Relaxed structures: GaB2P2Sb

In GaB2P2Sb, every Ga atom was replaced by Al or In. Each began in the structure of GaB2P2Sb, and the atoms and the lattice relaxed within its symmetry.

GaB2P2Sb (P3m1), relaxed in PBEsol+D3 (GPAW):
{"group": "P3m1", "cell": {"a": 3.571, "c": 8.888}, "sites": [["B", "1b", "1/3", "2/3", 0.6745], ["B", "1c", "2/3", "1/3", 0.3305], ["Ga", "1a", 0, 0, 0.0011], ["P", "1a", 0, 0, 0.2658], ["P", "1b", "1/3", "2/3", 0.8928], ["Sb", "1c", "2/3", "1/3", 0.5853]]}

GaB2P2Sb (P3m1), relaxed in MS0 (VASP):
{"group": "P3m1", "cell": {"a": 3.593, "c": 8.9}, "sites": [["B", "1b", "1/3", "2/3", 0.678], ["B", "1c", "2/3", "1/3", 0.3286], ["Ga", "1a", 0, 0, 0.9985], ["P", "1a", 0, 0, 0.2619], ["P", "1b", "1/3", "2/3", 0.8966], ["Sb", "1c", "2/3", "1/3", 0.5864]]}

GaB2P2Sb (P3m1), relaxed in LDA (SIESTA):
{"group": "P3m1", "cell": {"a": 3.574, "c": 8.859}, "sites": [["B", "1b", "1/3", "2/3", 0.6764], ["B", "1c", "2/3", "1/3", 0.3285], ["Ga", "1a", 0, 0, 0], ["P", "1a", 0, 0, 0.2634], ["P", "1b", "1/3", "2/3", 0.8961], ["Sb", "1c", "2/3", "1/3", 0.5856]]}

AlB2P2Sb (P3m1), relaxed in PBEsol+D3 (GPAW):
{"group": "P3m1", "cell": {"a": 3.565, "c": 8.923}, "sites": [["Al", "1a", 0, 0, 0.001], ["B", "1b", "1/3", "2/3", 0.6739], ["B", "1c", "2/3", "1/3", 0.3313], ["P", "1a", 0, 0, 0.2661], ["P", "1b", "1/3", "2/3", 0.8927], ["Sb", "1c", "2/3", "1/3", 0.5849]]}

AlB2P2Sb (P3m1), relaxed in MS0 (VASP):
{"group": "P3m1", "cell": {"a": 3.603, "c": 8.969}, "sites": [["Al", "1a", 0, 0, 0.9986], ["B", "1b", "1/3", "2/3", 0.6762], ["B", "1c", "2/3", "1/3", 0.3308], ["P", "1a", 0, 0, 0.2637], ["P", "1b", "1/3", "2/3", 0.8945], ["Sb", "1c", "2/3", "1/3", 0.5861]]}

AlB2P2Sb (P3m1), relaxed in LDA (SIESTA):
{"group": "P3m1", "cell": {"a": 3.577, "c": 8.928}, "sites": [["Al", "1a", 0, 0, 0.0004], ["B", "1b", "1/3", "2/3", 0.6748], ["B", "1c", "2/3", "1/3", 0.3302], ["P", "1a", 0, 0, 0.2651], ["P", "1b", "1/3", "2/3", 0.8943], ["Sb", "1c", "2/3", "1/3", 0.5851]]}

InB2P2Sb (P3m1), relaxed in MS0 (VASP):
{"group": "P3m1", "cell": {"a": 3.686, "c": 9.318}, "sites": [["B", "1b", "1/3", "2/3", 0.6685], ["B", "1c", "2/3", "1/3", 0.3398], ["In", "1a", 0, 0, 0.0031], ["P", "1a", 0, 0, 0.2761], ["P", "1b", "1/3", "2/3", 0.8771], ["Sb", "1c", "2/3", "1/3", 0.5854]]}

AlB2P2Sb (P3m1), held on the lattice of GaB2P2Sb, relaxed in r2SCAN (VASP):
{"group": "P3m1", "cell": {"a": 3.6, "c": 8.909}, "sites": [["Al", "1a", 0, 0, 0.9993], ["B", "1b", "1/3", "2/3", 0.6753], ["B", "1c", "2/3", "1/3", 0.3303], ["P", "1a", 0, 0, 0.2641], ["P", "1b", "1/3", "2/3", 0.8951], ["Sb", "1c", "2/3", "1/3", 0.5859]]}

AlB2P2Sb (P3m1), held on the lattice of GaB2P2Sb, relaxed in PBEsol (Quantum ESPRESSO):
{"group": "P3m1", "cell": {"a": 3.58, "c": 8.881}, "sites": [["Al", "1a", 0, 0, 0.0004], ["B", "1b", "1/3", "2/3", 0.6743], ["B", "1c", "2/3", "1/3", 0.3304], ["P", "1a", 0, 0, 0.2658], ["P", "1b", "1/3", "2/3", 0.8937], ["Sb", "1c", "2/3", "1/3", 0.5853]]}

AlB2P2Sb (P3m1), held on the lattice of GaB2P2Sb, relaxed in MS0 (VASP):
{"group": "P3m1", "cell": {"a": 3.593, "c": 8.899}, "sites": [["Al", "1a", 0, 0, 0.9989], ["B", "1b", "1/3", "2/3", 0.6759], ["B", "1c", "2/3", "1/3", 0.3303], ["P", "1a", 0, 0, 0.264], ["P", "1b", "1/3", "2/3", 0.8948], ["Sb", "1c", "2/3", "1/3", 0.586]]}
